Relaxed structures: ZrSn4S10

One point defect at a time was put into ZrSn4S10: S vacancy (site 3 of 5); Sn interstitial. The perfect cell has 45 atoms. Its lattice was held, and the atoms relaxed.

A neutral S vacancy (site 3 of 5) in ZrSn4S10 (P-3m1), 45-atom cell, relaxed in PBE+D3(BJ) (VASP):
44
Lattice="-5.4907 -3.1701 0 0 6.3401 0 0 0 -28.9051" pbc="T T T"
S -2.039 -0.935 -27.472
S -0.241 2.242 -27.458
S -3.891 2.259 -27.458
Sn -3.89 0.133 -26.011
Sn -0.236 0.131 -25.969
Sn -2.061 3.31 -25.969
S -3.884 -1.95 -24.507
S -2.083 1.17 -24.507
S -0.23 4.36 -24.481
S -0.322 1.875 -21.721
S -3.614 2.512 -21.721
Sn -3.463 -0.113 -20.833
Sn -1.805 2.913 -19.972
Sn -5.255 3.278 -19.972
S -5.269 0.93 -19.046
S -1.762 0.847 -18.648
S -3.444 4.274 -18.648
S -5.324 -1.154 -15.913
S -3.492 2.019 -15.913
S -1.652 5.181 -15.907
Zr -3.491 -0.097 -14.474
Zr -5.319 3.073 -14.456
Zr -1.66 3.071 -14.456
S -5.318 0.958 -13.011
S -1.664 0.957 -13.011
S -3.491 4.134 -13.011
S -5.409 -1.103 -10.2
S -3.579 2.067 -10.2
S -1.749 5.237 -10.2
Sn -3.584 -0.043 -8.721
Sn -5.414 3.127 -8.721
Sn -1.754 3.127 -8.721
S -5.42 1.017 -7.239
S -1.76 1.017 -7.239
S -3.59 4.187 -7.239
S -1.9 -1.016 -4.378
S -3.731 2.156 -4.379
S -0.071 2.154 -4.379
Sn -3.738 0.046 -2.9
Sn -0.077 0.045 -2.898
Sn -1.907 3.215 -2.898
S -3.745 -2.063 -1.416
S -1.915 1.106 -1.416
S -0.083 4.275 -1.417

A neutral Sn interstitial in ZrSn4S10 (P-3m1), 45-atom cell, spin-polarized, relaxed in PBE+D3(BJ) (VASP):
{"group": "P-31m", "cell": {"a": 6.34, "c": 28.905}, "sites": [["S", "6k", 0, 0.3326, 0.9378], ["S", "6k", 0, 0.3331, 0.3597], ["S", "6k", 0, 0.3333, 0.7422], ["S", "6k", 0, 0.3333, 0.55], ["S", "6k", 0, 0.3335, 0.1674], ["Sn", "1a", 0, 0, 0], ["Sn", "2e", 0, 0, 0.119], ["Sn", "2e", 0, 0, 0.309], ["Sn", "4h", "1/3", "2/3", 0.1162], ["Sn", "4h", "1/3", "2/3", 0.3091], ["Zr", "1b", 0, 0, 0.5], ["Zr", "2d", "1/3", "2/3", 0.5]]}
